Relaxed structures: TaMoS4

In a sheet of TaMoS4, every S atom was replaced by Se or Te. Each began in the structure of TaMoS4, and the atoms and the in-plane lattice relaxed within its symmetry.

A sheet of TaMoSe4, held on the lattice of TaMoS4, relaxed in PBEsol (VASP):
6
Lattice="5.6085 0 0 0 3.2323 0 0 0 16.1328" pbc="T T F"
Se 0.953 1.616 6.325
Se 3.718 0 6.365
Ta 0.017 0 8.065
Mo 2.795 1.616 8.065
Se 3.718 0 9.764
Se 0.953 1.616 9.804
